Relaxed structures: GaPO4

In GaPO4, a fraction x of the Ga atoms was replaced by Al. Every composition used one cell of 18 atoms with 3 of these sites, and the atoms and the lattice relaxed.

Al2GaP3O12 (C2), relaxed in PBE (VASP):
{"group": "C2", "cell": {"a": 8.729, "b": 5.051, "c": 11.175, "beta": 90.66}, "sites": [["Al", "4c", 0.2339, 0.234, 0.3327], ["Ga", "2a", 0, 0.5293, 0], ["O", "4c", 0.0678, 0.347, 0.4022], ["O", "4c", 0.0726, 0.3288, 0.8748], ["O", "4c", 0.1238, 0.7051, 0.5557], ["O", "4c", 0.1553, 0.7394, 0.0596], ["O", "4c", 0.2068, 0.924, 0.2651], ["O", "4c", 0.2135, 0.9575, 0.78], ["P", "2b", 0, 0.5252, 0.5], ["P", "4c", 0.2323, 0.2371, 0.8324]]}
